Relaxed structures: Na2Ga2SSe3

In Na2Ga2SSe3, every S atom was replaced by O or Te. Each began in the structure of Na2Ga2SSe3, and the atoms and the lattice relaxed within its symmetry.

Na2Ga2SSe3 (C2), relaxed in r2SCAN (our DFT code) (doubtful: two programs disagree under PBEsol):
{"group": "C2", "cell": {"a": 11.36, "b": 6.594, "c": 6.522, "beta": 123.6}, "sites": [["Ga", "4c", 0.1224, 0.5176, 0.3777], ["Na", "4c", 0.1137, 0.0011, 0.8556], ["S", "2b", 0, 0.6981, 0.5], ["Se", "2a", 0, 0.3255, 0], ["Se", "4c", 0.2499, 0.7672, 0.3052]]}

Na2Ga2SSe3 (C2), relaxed in AM05 (VASP):
{"group": "C2", "cell": {"a": 11.426, "b": 6.6, "c": 6.527, "beta": 123.34}, "sites": [["Ga", "4c", 0.1224, 0.5178, 0.3779], ["Na", "4c", 0.1142, 0.0007, 0.8561], ["S", "2b", 0, 0.6968, 0.5], ["Se", "2a", 0, 0.3274, 0], ["Se", "4c", 0.2499, 0.2671, 0.693]]}

Na2Ga2SSe3 (C2), relaxed in HISS (our DFT code):
{"group": "C2", "cell": {"a": 11.429, "b": 6.543, "c": 6.468, "beta": 123.04}, "sites": [["Ga", "4c", 0.1224, 0.5178, 0.3778], ["Na", "4c", 0.1146, 0.0008, 0.8564], ["S", "2b", 0, 0.6962, 0.5], ["Se", "2a", 0, 0.3277, 0], ["Se", "4c", 0.2499, 0.2672, 0.6924]]}

Na2Ga2OSe3 (C2), relaxed in PBEsol (our DFT code):
{"group": "C2", "cell": {"a": 10.328, "b": 6.394, "c": 6.156, "beta": 119.69}, "sites": [["Ga", "4c", 0.1109, 0.539, 0.3863], ["Na", "4c", 0.0919, 0.9582, 0.8031], ["O", "2b", 0, 0.6866, 0.5], ["Se", "2a", 0, 0.3399, 0], ["Se", "4c", 0.2499, 0.2872, 0.7069]]}

Na2Ga2OSe3 (C2), relaxed in HISS (our DFT code):
{"group": "C2", "cell": {"a": 10.507, "b": 6.341, "c": 6.095, "beta": 118.94}, "sites": [["Ga", "4c", 0.111, 0.5397, 0.3863], ["Na", "4c", 0.0951, 0.9578, 0.8038], ["O", "2b", 0, 0.6797, 0.5], ["Se", "2a", 0, 0.3426, 0], ["Se", "4c", 0.2488, 0.789, 0.2963]]}

Na2Ga2TeSe3 (C2), relaxed in PBEsol (our DFT code):
{"group": "C2", "cell": {"a": 11.563, "b": 6.702, "c": 6.853, "beta": 123.69}, "sites": [["Ga", "4c", 0.1286, 0.4975, 0.8864], ["Na", "4c", 0.1473, 0.9674, 0.3812], ["Se", "2a", 0, 0.6903, 0], ["Se", "4c", 0.2499, 0.7477, 0.8129], ["Te", "2b", 0, 0.2892, 0.5]]}

Na2Ga2TeSe3 (C2), relaxed in r2SCAN (our DFT code):
{"group": "C2", "cell": {"a": 11.722, "b": 6.687, "c": 6.837, "beta": 123.07}, "sites": [["Ga", "4c", 0.1285, 0.4978, 0.8865], ["Na", "4c", 0.1467, 0.9673, 0.3806], ["Se", "2a", 0, 0.6895, 0], ["Se", "4c", 0.2497, 0.2475, 0.1859], ["Te", "2b", 0, 0.2899, 0.5]]}

Na2Ga2TeSe3 (C2), relaxed in AM05 (VASP):
{"group": "C2", "cell": {"a": 11.784, "b": 6.696, "c": 6.843, "beta": 122.92}, "sites": [["Ga", "4c", 0.1286, 0.4975, 0.8867], ["Na", "4c", 0.1448, 0.9677, 0.3792], ["Se", "2a", 0, 0.6875, 0], ["Se", "4c", 0.25, 0.2474, 0.1849], ["Te", "2b", 0, 0.292, 0.5]]}

Na2Ga2TeSe3 (C2), relaxed in HISS (our DFT code):
{"group": "C2", "cell": {"a": 11.784, "b": 6.637, "c": 6.788, "beta": 122.62}, "sites": [["Ga", "4c", 0.1287, 0.4978, 0.8867], ["Na", "4c", 0.1442, 0.9675, 0.3791], ["Se", "2a", 0, 0.6869, 0], ["Se", "4c", 0.2496, 0.2473, 0.1838], ["Te", "2b", 0, 0.2926, 0.5]]}
